Crystal record: Mg8Ni5PdCu2 (P2/m)

Mg8Ni5PdCu2 was derived from Mg4Pd3Au (R-3m) by replacing Au by Zn, then replacing Zn by Cu, then replacing 83.3% of the Pd by Ni in an ordered pattern.

Method
We optimised the atoms and lattice with plane-wave r2SCAN in our DFT code, keeping the symmetry. We then ran the hybrid HSE06 (our DFT code) on the result. For comparison we relaxed it with the machine-learned potential MACE-MPA-0.

Computing times, on virtual CPUs of a shared AMD EPYC server
Method | k-points | One run
r2SCAN (our DFT code) | 11×7×7 | 5.1 min on 4 CPUs
r2SCAN (VASP) | 11×7×7 | not given
HSE06 (our DFT code) | 10×7×7 | 1.9 min on 16 CPUs
MACE-MPA-0 | n/a | under 1 s on 1 CPU
One run is the wall time to compute the 16-atom cell from scratch, at fixed geometry with those k-points, plus any analysis of its bands, orbitals and charges, which differs between methods.

The properties listed below are for a state with no moment on Ni. HSE06 tends to make a metal's bands too wide and its moments too large, so a GGA is often nearer to measurement. The density of states is a broadened average over interpolated bands, and can be 20% or more from the value at the Fermi level itself. The k-mesh alone changes the proportions of a cell here by 0.9%, so axial ratios and single lattice constants are uncertain by about that much.

Structure
The crystal is monoclinic, P2/m (No. 10), with a = 7.514 Å, b = 4.318 Å, c = 7.517 Å, β = 109.8°. Its sites are Mg 2m (0.123, 0, 0.371), 2n (0.374, 1/2, 0.624), 2n (0.121, 1/2, 0.877), 2m (0.370, 0, 0.124); Ni 1a (0, 0, 0), 2m (0.248, 0, 0.749), 2n (0.249, 1/2, 1/4); Pd 1e (1/2, 1/2, 0); Cu 1f (0, 1/2, 1/2), 1g (1/2, 0, 1/2).

Properties
Method | Formation energy (eV/atom) | Volume per atom (Å³) | Bulk modulus (GPa) | Density of states within 0.4 eV of E_F (states/eV per atom)
r2SCAN | −0.143 | 14.34 | n/a | 0.47
HSE06 | n/a | n/a | n/a | 0.37
MACE-MPA-0 | −0.200 | 14.82 | 80 | n/a

It has no band gap in r2SCAN. It has none in HSE06 either. The force field EAM disagrees on the volume per atom, giving 17.06 Å³.

Stability
At 0 K, MACE-MPA-0 finds no imaginary vibration in a supercell of 32 atoms. Its r2SCAN energy of mixing from Mg4Pd3Cu and Mg4Ni3Cu in the R-3m structure is +5 meV/atom.